Relaxed structures: Zr10Ga3Sb3

One point defect at a time was put into Zr10Ga3Sb3: Ga vacancy; Zr vacancy (8-fold site). The perfect cell has 32 atoms. Its lattice was held, and the atoms relaxed.

Zr10Ga3Sb3 (P-62m), relaxed in r2SCAN:
{"group": "P-62m", "cell": {"a": 8.319, "c": 5.706}, "sites": [["Ga", "3f", 0, 0.3865, 0], ["Sb", "3g", 0, 0.6055, 0.5], ["Zr", "3f", 0, 0.7474, 0], ["Zr", "3g", 0, 0.2469, 0.5], ["Zr", "4h", "1/3", "2/3", 0.2424]]}

Zr10Ga3Sb3 (P-62m), relaxed in PBEsol:
{"group": "P-62m", "cell": {"a": 8.243, "c": 5.64}, "sites": [["Ga", "3f", 0, 0.3875, 0], ["Sb", "3g", 0, 0.6046, 0.5], ["Zr", "3f", 0, 0.7483, 0], ["Zr", "3g", 0, 0.2457, 0.5], ["Zr", "4h", "1/3", "2/3", 0.2422]]}

A neutral Ga vacancy in Zr10Ga3Sb3 (P-62m), 32-atom cell, relaxed in r2SCAN:
{"group": "Amm2", "cell": {"a": 11.412, "b": 14.409, "c": 8.319}, "sites": [["Ga", "2b", 0.5, 0, 0.6145], ["Ga", "4d", 0, 0.1958, 0.1919], ["Ga", "4e", 0.5, 0.1931, 0.1958], ["Sb", "4c", 0.2456, 0, 0.3936], ["Sb", "8f", 0.2459, 0.1978, 0.8044], ["Zr", "2a", 0, 0, 0.2126], ["Zr", "2b", 0.5, 0, 0.2552], ["Zr", "4c", 0.2603, 0, 0.7609], ["Zr", "4d", 0, 0.1224, 0.8721], ["Zr", "4e", 0.5, 0.1271, 0.8752], ["Zr", "8f", 0.1207, 0.1616, 0.5016], ["Zr", "8f", 0.2534, 0.1238, 0.1234], ["Zr", "8f", 0.3776, 0.1665, 0.5022]]}

A neutral Ga vacancy in Zr10Ga3Sb3 (P-62m), 32-atom cell, relaxed in PBEsol:
{"group": "Amm2", "cell": {"a": 11.28, "b": 14.277, "c": 8.243}, "sites": [["Ga", "2b", 0.5, 0, 0.6131], ["Ga", "4d", 0, 0.1964, 0.1922], ["Ga", "4e", 0.5, 0.1936, 0.1962], ["Sb", "4c", 0.2468, 0, 0.3943], ["Sb", "8f", 0.2459, 0.1983, 0.8039], ["Zr", "2a", 0, 0, 0.2152], ["Zr", "2b", 0.5, 0, 0.2543], ["Zr", "4c", 0.2601, 0, 0.7613], ["Zr", "4d", 0, 0.1219, 0.8729], ["Zr", "4e", 0.5, 0.1266, 0.8754], ["Zr", "8f", 0.1203, 0.1615, 0.5013], ["Zr", "8f", 0.2526, 0.1232, 0.1228], ["Zr", "8f", 0.3776, 0.1666, 0.5021]]}

A neutral Zr vacancy (8-fold site) in Zr10Ga3Sb3 (P-62m), 32-atom cell, relaxed in r2SCAN:
{"group": "P3", "cell": {"a": 8.319, "c": 11.412}, "sites": [["Ga", "3d", 0.0023, 0.6141, 0.4997], ["Ga", "3d", 0.3882, 0.3856, 0.0015], ["Sb", "3d", 0.0038, 0.3973, 0.752], ["Sb", "3d", 0.0088, 0.4016, 0.2434], ["Zr", "1b", "1/3", "2/3", 0.3734], ["Zr", "1b", "1/3", "2/3", 0.6237], ["Zr", "1b", "1/3", "2/3", 0.8944], ["Zr", "1c", "2/3", "1/3", 0.1232], ["Zr", "1c", "2/3", "1/3", 0.3778], ["Zr", "1c", "2/3", "1/3", 0.6209], ["Zr", "1c", "2/3", "1/3", 0.8783], ["Zr", "3d", 0.2451, 0.2409, 0.2515], ["Zr", "3d", 0.2463, 0.2444, 0.7494], ["Zr", "3d", 0.2476, 0.0008, 0.9984], ["Zr", "3d", 0.252, 0.0015, 0.4999]]}

A neutral Zr vacancy (8-fold site) in Zr10Ga3Sb3 (P-62m), 32-atom cell, relaxed in PBEsol:
{"group": "P3", "cell": {"a": 8.243, "c": 11.28}, "sites": [["Ga", "3d", 0.0021, 0.6128, 0.4996], ["Ga", "3d", 0.3897, 0.3872, 0.0024], ["Sb", "3d", 0.0035, 0.398, 0.7521], ["Sb", "3d", 0.0103, 0.4039, 0.2423], ["Zr", "1b", "1/3", "2/3", 0.374], ["Zr", "1b", "1/3", "2/3", 0.6238], ["Zr", "1b", "1/3", "2/3", 0.8944], ["Zr", "1c", "2/3", "1/3", 0.1234], ["Zr", "1c", "2/3", "1/3", 0.3772], ["Zr", "1c", "2/3", "1/3", 0.6205], ["Zr", "1c", "2/3", "1/3", 0.8786], ["Zr", "3d", 0.2436, 0.2387, 0.2518], ["Zr", "3d", 0.2452, 0.2438, 0.75], ["Zr", "3d", 0.2457, 0.0009, 0.998], ["Zr", "3d", 0.2512, 0.0012, 0.4994]]}
